Relaxed structures: Ti2Ta2CoAl7

One point defect at a time was put into Ti2Ta2CoAl7: Ti vacancy (site 1 of 2); H interstitial. The perfect cell has 24 atoms. Its lattice was held, and the atoms relaxed.

A neutral Ti vacancy (site 1 of 2) in Ti2Ta2CoAl7 (Imm2), 24-atom cell, spin-polarized, relaxed in r2SCAN:
23
Lattice="3.9298 3.9318 0 3.9298 -3.9318 0 -1.9649 -1.9659 -11.9038" pbc="T T T"
Co -0.054 -1.965 -11.889
Co 3.984 -1.966 -11.889
Al 0 0 -10.073
Al 3.93 0 -10.072
Ti 1.965 1.966 -10.123
Ti 1.965 -1.966 -10.016
Al 1.968 -3.938 -8.088
Al 1.961 0.006 -8.088
Ta -0.004 -1.97 -7.886
Ta 3.934 -1.962 -7.886
Al 0 0 -5.96
Al 1.965 -1.966 -5.949
Al 3.93 0 -5.907
Al 1.965 1.966 -5.945
Ta 3.93 -2.024 -4.022
Ta 3.929 2.024 -4.022
Al 2.029 0 -3.752
Al 5.831 0 -3.752
Al 1.965 -1.966 -1.867
Al 1.965 1.966 -1.869
Ti 0 0 -1.806
Al 3.931 -1.801 -0.088
Al 3.929 1.801 -0.088

A neutral Ti vacancy (site 1 of 2) in Ti2Ta2CoAl7 (Imm2), 24-atom cell, spin-polarized, relaxed in PBEsol:
23
Lattice="3.9047 3.9126 0 3.9047 -3.9126 0 -1.9524 -1.9563 -11.864" pbc="T T T"
Ti 1.952 1.956 -10.201
Al 0 0 -10.103
Al 3.905 0 -10.102
Ti 1.952 -1.956 -9.937
Al 1.956 -3.94 -8.091
Al 1.948 0.027 -8.091
Ta 0.013 -1.961 -7.866
Ta 3.892 -1.952 -7.866
Al 1.952 -1.956 -5.91
Al 0 0 -5.926
Al 3.905 0 -5.881
Al 1.952 1.956 -5.92
Ta 3.907 -2.018 -3.96
Ta 3.902 2.018 -3.96
Al 2.011 -0.002 -3.706
Al 5.798 0.002 -3.706
Al 1.952 -1.956 -1.818
Al 1.952 1.956 -1.818
Ti 0 0 -1.691
Al 3.905 -1.659 -0.113
Al 3.905 1.659 -0.113
Co 1.871 -0.001 -0.029
Co 5.938 0.001 -0.029

A neutral H interstitial in Ti2Ta2CoAl7 (Imm2), 24-atom cell, spin-polarized, relaxed in r2SCAN:
25
Lattice="3.9298 3.9318 0 3.9298 -3.9318 0 -1.9649 -1.9659 -11.9038" pbc="T T T"
Ti 1.997 -1.966 -10.077
Ti 5.862 -1.966 -10.077
Al 0 -0.091 -10.084
Al 3.93 0.091 -10.084
H 3.93 -1.966 -9.741
Al 1.965 -3.932 -8.073
Al 1.965 0 -8.073
Ta 0 -1.966 -7.877
Ta 3.93 -1.966 -7.837
Al 1.96 -1.966 -5.943
Al -0.001 -0.005 -5.944
Al 3.93 0.005 -5.944
Al 1.97 1.966 -5.943
Ta 3.93 -1.966 -4.027
Ta 3.93 1.966 -4.026
Al 1.965 0 -3.823
Al 5.895 0 -3.823
Al 1.966 -1.966 -1.868
Al 1.964 1.966 -1.868
Ti 0.002 -0.001 -1.823
Ti 3.928 0.001 -1.823
Co 1.965 0 -0.077
Co 5.895 0 -0.126
Al 3.93 -1.966 -0.004
Al 3.93 1.966 -0.004

A neutral H interstitial in Ti2Ta2CoAl7 (Imm2), 24-atom cell, spin-polarized, relaxed in PBEsol:
25
Lattice="3.9047 3.9126 0 3.9047 -3.9126 0 -1.9524 -1.9563 -11.864" pbc="T T T"
Al 0 -0.12 -10.087
Al 3.905 0.12 -10.087
Ti 2 -1.956 -10.047
Ti 5.809 -1.956 -10.047
H 3.905 -1.956 -9.69
Al 1.952 -3.913 -8.065
Al 1.952 0 -8.065
Ta 0 -1.956 -7.845
Ta 3.905 -1.956 -7.803
Al 1.947 -1.956 -5.913
Al 0 -0.006 -5.915
Al 3.905 0.006 -5.915
Al 1.958 1.956 -5.913
Ta 3.905 -1.956 -3.982
Ta 3.905 1.956 -3.981
Al 1.952 0 -3.794
Al 5.857 0 -3.792
Al 1.953 -1.958 -1.835
Al 5.856 -1.955 -1.835
Ti 0.003 -0.001 -1.815
Ti 3.902 0.001 -1.815
Co 1.952 0 -0.151
Co 5.857 0 -0.165
Al 3.905 -1.956 -0.002
Al 3.905 1.956 -0.001
